Relaxed structures: In2PBi

One point defect at a time was put into In2PBi: P vacancy; In vacancy; Bi vacancy. The perfect cell has 32 atoms. Its lattice was held, and the atoms relaxed.

A neutral P vacancy in In2PBi (I-42d), 32-atom cell, relaxed in r2SCAN:
{"group": "I-4", "cell": {"a": 8.971, "c": 24.993}, "sites": [["Bi", "4e", 0, 0, 0.2549], ["Bi", "4f", 0, 0.5, 0.5042], ["Bi", "8g", 0.2463, 0.2472, 0.8766], ["In", "8g", 0.0198, 0.7992, 0.9443], ["In", "8g", 0.0209, 0.7662, 0.4386], ["In", "8g", 0.0209, 0.2682, 0.1886], ["In", "8g", 0.0261, 0.2781, 0.6839], ["P", "2b", 0, 0, 0.5], ["P", "2c", 0, 0.5, 0.25], ["P", "2d", 0, 0.5, 0.75], ["P", "8g", 0.2429, 0.2458, 0.1223]]}

A neutral P vacancy in In2PBi (I-42d), 32-atom cell, relaxed in PBEsol:
{"group": "I-4", "cell": {"a": 8.928, "c": 24.829}, "sites": [["Bi", "4e", 0, 0, 0.2561], ["Bi", "4f", 0, 0.5, 0.5076], ["Bi", "8g", 0.2452, 0.2488, 0.8772], ["In", "8g", 0.0196, 0.2678, 0.1887], ["In", "8g", 0.0203, 0.7638, 0.4397], ["In", "8g", 0.0205, 0.8083, 0.9454], ["In", "8g", 0.0296, 0.2797, 0.6831], ["P", "2b", 0, 0, 0.5], ["P", "2c", 0, 0.5, 0.25], ["P", "2d", 0, 0.5, 0.75], ["P", "8g", 0.2399, 0.2462, 0.1213]]}

A neutral In vacancy in In2PBi (I-42d), 32-atom cell, relaxed in r2SCAN:
{"group": "C2", "cell": {"a": 12.687, "b": 12.687, "c": 14.014, "beta": 116.91}, "sites": [["Bi", "4c", 0.1376, 0.9192, 0.5909], ["Bi", "4c", 0.1922, 0.4459, 0.6253], ["Bi", "4c", 0.1941, 0.6856, 0.1268], ["Bi", "4c", 0.1966, 0.1854, 0.1259], ["In", "2a", 0, 0.044, 0], ["In", "2a", 0, 0.5441, 0], ["In", "2b", 0, 0.3032, 0.5], ["In", "4c", 0.0892, 0.5651, 0.7418], ["In", "4c", 0.0985, 0.0581, 0.7387], ["In", "4c", 0.1042, 0.811, 0.2479], ["In", "4c", 0.115, 0.3045, 0.2549], ["In", "4c", 0.2444, 0.3374, 0.9956], ["In", "4c", 0.2469, 0.0843, 0.5117], ["P", "4c", 0.0499, 0.4373, 0.8672], ["P", "4c", 0.064, 0.9391, 0.8761], ["P", "4c", 0.0651, 0.1918, 0.38], ["P", "4c", 0.0683, 0.6941, 0.3779]]}

A neutral In vacancy in In2PBi (I-42d), 32-atom cell, relaxed in PBEsol:
{"group": "C2", "cell": {"a": 12.626, "b": 12.626, "c": 13.927, "beta": 116.95}, "sites": [["Bi", "4c", 0.1378, 0.9144, 0.5888], ["Bi", "4c", 0.1924, 0.4463, 0.6259], ["Bi", "4c", 0.1949, 0.6858, 0.1268], ["Bi", "4c", 0.1958, 0.1859, 0.1263], ["In", "2a", 0, 0.0428, 0], ["In", "2a", 0, 0.5445, 0], ["In", "2b", 0, 0.3024, 0.5], ["In", "4c", 0.0876, 0.5681, 0.7407], ["In", "4c", 0.0995, 0.0561, 0.7371], ["In", "4c", 0.1033, 0.8097, 0.248], ["In", "4c", 0.1143, 0.3055, 0.2561], ["In", "4c", 0.2433, 0.3388, 0.9956], ["In", "4c", 0.2473, 0.0832, 0.5133], ["P", "4c", 0.0496, 0.4388, 0.866], ["P", "4c", 0.064, 0.9389, 0.8754], ["P", "4c", 0.0648, 0.1902, 0.3805], ["P", "4c", 0.0686, 0.698, 0.3833]]}

A neutral Bi vacancy in In2PBi (I-42d), 32-atom cell, relaxed in r2SCAN:
{"group": "I-4", "cell": {"a": 8.971, "c": 24.993}, "sites": [["Bi", "2a", 0, 0, 0], ["Bi", "2c", 0, 0.5, 0.25], ["Bi", "2d", 0, 0.5, 0.75], ["Bi", "8g", 0.2433, 0.7542, 0.3778], ["In", "8g", 0.0179, 0.2489, 0.4487], ["In", "8g", 0.0211, 0.7751, 0.6883], ["In", "8g", 0.022, 0.2717, 0.9361], ["In", "8g", 0.0244, 0.7638, 0.1835], ["P", "4e", 0, 0, 0.2454], ["P", "4f", 0, 0.5, 0.5021], ["P", "8g", 0.2396, 0.2431, 0.3787]]}

A neutral Bi vacancy in In2PBi (I-42d), 32-atom cell, relaxed in PBEsol:
{"group": "I-4", "cell": {"a": 8.928, "c": 24.829}, "sites": [["Bi", "2a", 0, 0, 0], ["Bi", "2c", 0, 0.5, 0.25], ["Bi", "2d", 0, 0.5, 0.75], ["Bi", "8g", 0.2424, 0.754, 0.3781], ["In", "8g", 0.018, 0.246, 0.4501], ["In", "8g", 0.0212, 0.7761, 0.6885], ["In", "8g", 0.0226, 0.2723, 0.9359], ["In", "8g", 0.0257, 0.7634, 0.183], ["P", "4e", 0, 0, 0.2447], ["P", "4f", 0, 0.5, 0.5022], ["P", "8g", 0.238, 0.2419, 0.3791]]}
